Relaxed structures: La2ZnGa2

One point defect at a time was put into La2ZnGa2: Ga vacancy (9-fold site); Ga interstitial; H interstitial. The perfect cell has 30 atoms. Its lattice was held, and the atoms relaxed.

La2ZnGa2 (C2/m), relaxed in r2SCAN:
{"group": "C2/m", "cell": {"a": 10.895, "b": 4.643, "c": 11.137, "beta": 119.0}, "sites": [["Ga", "4i", 0.0808, 0, 0.4414], ["Ga", "4i", 0.1277, 0.5, 0.1169], ["La", "4i", 0.0843, 0, 0.9006], ["La", "4i", 0.1869, 0.5, 0.6633], ["Zn", "4i", 0.1211, 0.5, 0.3489]]}

La2ZnGa2 (C2/m), relaxed in PBEsol:
{"group": "C2/m", "cell": {"a": 10.728, "b": 4.592, "c": 10.938, "beta": 119.26}, "sites": [["Ga", "4i", 0.0084, 0.5, 0.8789], ["Ga", "4i", 0.1411, 0.5, 0.5604], ["La", "4i", 0.0155, 0, 0.3331], ["La", "4i", 0.1791, 0, 0.0915], ["Zn", "4i", 0.227, 0.5, 0.3538]]}

A neutral Ga vacancy (9-fold site) in La2ZnGa2 (C2/m), 30-atom cell, relaxed in r2SCAN:
29
Lattice="5.4476 -6.9652 -0.0273 5.4476 6.9652 -0.0273 -5.447 0 9.7683" pbc="T T T"
La 6.865 -2.205 0.907
La 1.382 0 0.946
La 6.865 2.205 0.907
Ga 4.665 -4.58 1.116
Ga 4.665 4.58 1.116
La 3.859 -2.346 3.296
La -1.613 0 3.278
La 3.859 2.346 3.296
Zn 0.579 -2.327 3.382
Zn 0.579 2.327 3.382
Zn 5.968 0 3.485
Ga 1.546 0 4.236
Ga 1.528 -4.649 4.288
Ga 1.528 4.649 4.288
Ga 3.907 -4.643 5.445
Ga 3.922 0 5.442
Ga 3.907 4.643 5.445
Zn 4.894 -2.321 6.316
Zn -0.54 0 6.266
Zn 4.894 2.321 6.316
La 1.611 -2.325 6.434
La 1.611 2.325 6.434
La 7.07 0 6.509
Ga 0.825 0 8.457
Ga 0.763 -4.585 8.622
Ga 0.763 4.585 8.622
La -1.437 -2.246 8.772
La 4.001 0 8.776
La -1.437 2.246 8.772

A neutral Ga vacancy (9-fold site) in La2ZnGa2 (C2/m), 30-atom cell, relaxed in PBEsol:
29
Lattice="5.3639 -6.8876 -0.0087 5.3639 6.8876 -0.0087 -5.331 0 9.5507" pbc="T T T"
La 6.748 -2.188 0.878
La 1.403 0 0.895
La 6.748 2.188 0.878
Ga 4.603 -4.554 1.126
Ga 4.603 4.554 1.126
La 3.766 -2.317 3.199
La -1.616 0 3.176
La 3.766 2.317 3.199
Zn 0.554 -2.296 3.351
Zn 5.858 0 3.418
Zn 0.554 2.296 3.351
Ga 1.511 -4.595 4.186
Ga 1.525 0 4.159
Ga 1.511 4.595 4.186
Ga 3.876 -4.592 5.363
Ga 3.881 0 5.352
Ga 3.876 4.592 5.363
Zn -0.5 0 6.116
Zn 4.86 -2.295 6.174
Zn 4.86 2.295 6.174
La 1.653 -2.316 6.336
La 1.653 2.316 6.336
La 7.015 0 6.404
Ga 0.843 0 8.267
Ga 0.785 -4.545 8.423
Ga 0.785 4.545 8.423
La 3.963 0 8.645
La -1.38 -2.21 8.676
La -1.38 2.21 8.676

A neutral Ga interstitial in La2ZnGa2 (C2/m), 30-atom cell, relaxed in r2SCAN:
31
Lattice="5.4476 -6.9652 -0.0273 5.4476 6.9652 -0.0273 -5.447 0 9.7683" pbc="T T T"
La 1.521 0.004 0.942
La 6.968 2.318 0.915
Ga 4.644 4.643 0.945
Ga 4.761 -4.584 1.118
Ga 4.761 -0.059 1.118
La 6.894 -2.322 1.449
Zn 0.565 -2.322 3.182
La 3.887 -2.322 3.285
La -1.53 0.034 3.286
La 3.917 2.288 3.259
Zn 6.002 -0.004 3.421
Zn 0.554 2.325 3.448
Ga 1.556 -4.706 4.188
Ga 1.556 0.062 4.188
Ga 1.457 4.643 4.473
Ga 3.896 -4.629 5.443
Ga 3.896 -0.014 5.443
Ga 3.831 4.643 5.41
La 1.412 -2.322 6.092
Zn -0.596 -0.023 6.338
Zn 4.851 2.345 6.311
La 6.975 0.022 6.402
La 1.528 2.3 6.43
Zn 4.63 -2.322 6.541
Ga 0.962 -4.525 8.63
Ga 2.604 -2.322 8.643
Ga 0.962 -0.118 8.63
Ga 0.827 4.643 8.593
La 4.153 0.157 8.707
La -1.295 2.164 8.735
La -1.404 -2.322 8.757

A neutral Ga interstitial in La2ZnGa2 (C2/m), 30-atom cell, relaxed in PBEsol:
31
Lattice="5.3639 -6.8876 -0.0087 5.3639 6.8876 -0.0087 -5.331 0 9.5507" pbc="T T T"
La 1.479 0.015 0.841
La 6.843 2.281 0.832
Ga 4.578 4.592 0.951
Ga 4.687 -4.495 1.148
Ga 4.687 -0.096 1.148
La 6.823 -2.296 1.458
Zn 0.481 -2.296 3.163
La 3.732 -2.296 3.197
La -1.573 0.064 3.161
La 3.79 2.232 3.152
Zn 5.871 -0.017 3.419
Zn 0.507 2.313 3.428
Ga 1.5 -4.635 4.077
Ga 1.5 0.043 4.077
Ga 1.351 4.592 4.448
Ga 3.782 4.592 5.28
Ga 3.835 -4.57 5.376
Ga 3.835 -0.022 5.376
La 1.43 -2.296 6.023
Zn -0.544 -0.014 6.163
Zn 4.82 2.31 6.154
La 6.967 0.058 6.33
La 1.603 2.238 6.338
Zn 4.617 -2.296 6.369
Ga 1.047 -4.422 8.446
Ga 1.047 -0.17 8.446
Ga 0.841 4.592 8.367
Ga 2.77 -2.296 8.486
La -1.355 -2.296 8.582
La 4.185 0.222 8.604
La -1.179 2.074 8.612

A neutral H interstitial in La2ZnGa2 (C2/m), 30-atom cell, relaxed in r2SCAN:
31
Lattice="5.4476 -6.9652 -0.0273 5.4476 6.9652 -0.0273 -5.447 0 9.7683" pbc="T T T"
La 6.931 -2.322 0.764
La 1.483 -0.002 0.986
La 6.931 2.324 0.959
Ga 4.693 -4.677 1.117
Ga 4.693 0.033 1.117
Ga 4.749 4.643 1.172
La 3.901 -2.322 3.251
La -1.57 -0.019 3.295
La 3.877 2.341 3.268
Zn 0.609 -2.322 3.428
Zn 6.044 0.011 3.362
Zn 0.596 2.311 3.39
Ga 1.536 -4.637 4.313
Ga 1.536 -0.007 4.313
Ga 1.552 4.643 4.251
Ga 3.931 -4.642 5.413
Ga 3.931 -0.001 5.413
Ga 3.921 4.643 5.442
Zn 4.91 -2.322 6.283
Zn -0.586 0.014 6.346
Zn 4.861 2.307 6.318
La 7.036 -0.015 6.438
La 1.572 -2.322 6.519
La 1.589 2.337 6.465
Ga 0.676 -4.726 8.6
H 2.85 -2.322 8.569
Ga 0.676 0.082 8.6
Ga 0.836 4.643 8.611
La 3.932 -0.123 8.727
La -1.435 -2.322 8.837
La -1.516 2.445 8.755

A neutral H interstitial in La2ZnGa2 (C2/m), 30-atom cell, relaxed in PBEsol:
31
Lattice="5.3639 -6.8876 -0.0087 5.3639 6.8876 -0.0087 -5.331 0 9.5507" pbc="T T T"
La 6.805 -2.296 0.775
La 1.483 -0.013 0.907
La 6.847 2.309 0.899
Ga 4.642 -4.635 1.136
Ga 4.642 0.043 1.136
Ga 4.667 4.592 1.172
La 3.79 -2.296 3.172
La -1.59 -0.018 3.187
La 3.774 2.314 3.178
Zn 0.58 -2.296 3.375
Zn 5.933 0.011 3.354
Zn 0.569 2.285 3.363
Ga 1.515 -4.587 4.209
Ga 1.515 -0.005 4.209
Ga 1.524 4.592 4.171
Ga 3.895 -4.589 5.327
Ga 3.895 -0.003 5.327
Ga 3.885 4.592 5.35
Zn 4.86 -2.296 6.156
Zn -0.531 0.013 6.174
Zn 4.833 2.283 6.165
La 1.598 -2.296 6.404
La 7.005 -0.01 6.359
La 1.641 2.306 6.367
Ga 0.71 -4.652 8.399
H 2.866 -2.296 8.427
Ga 0.71 0.061 8.399
Ga 0.83 4.592 8.396
La 3.905 -0.101 8.616
La -1.459 2.397 8.625
La -1.382 -2.296 8.716
